Relaxed structures: CaMn4Ge6

Films of CaMn4Ge6 were cut with (001) or (100) faces. Each has the bulk's composition, and bare surfaces. Indices refer to the conventional cell of the ordered crystal (I-42m). The in-plane lattice was held at the bulk's, and all atoms relaxed.

The (100) surface of CaMn4Ge6 (I-42m), 9.5 Å film, spin-polarized, relaxed in PBEsol:
33
Lattice="6.3255 0 0 0 8.7055 0 0 0 21.7197" pbc="T T F"
Ge 1.592 1.672 6.5
Ge 4.733 7.034 6.5
Mn 3.994 0.955 6.774
Mn 2.331 7.751 6.774
Ca 3.163 4.353 7.648
Ge 0 0 7.675
Ge 0 4.353 7.715
Mn 2.165 0.618 8.679
Mn 4.161 8.087 8.679
Ge 4.275 1.812 9.095
Ge 2.051 6.893 9.095
Ge 1.128 2.55 9.601
Ge 5.197 6.156 9.601
Mn 5.286 3.69 9.891
Mn 1.039 5.016 9.891
Ca 0 0 10.86
Ge 3.163 0 10.86
Ge 3.163 4.353 10.86
Mn 1.039 3.69 11.829
Mn 5.286 5.016 11.829
Ge 5.197 2.55 12.119
Ge 1.128 6.156 12.119
Ge 2.051 1.812 12.625
Ge 4.275 6.893 12.625
Mn 4.161 0.618 13.04
Mn 2.165 8.087 13.04
Ge 0 0 14.045
Ge 0 4.353 14.004
Ca 3.163 4.353 14.072
Mn 2.331 0.955 14.946
Mn 3.994 7.751 14.946
Ge 4.733 1.672 15.22
Ge 1.592 7.034 15.22
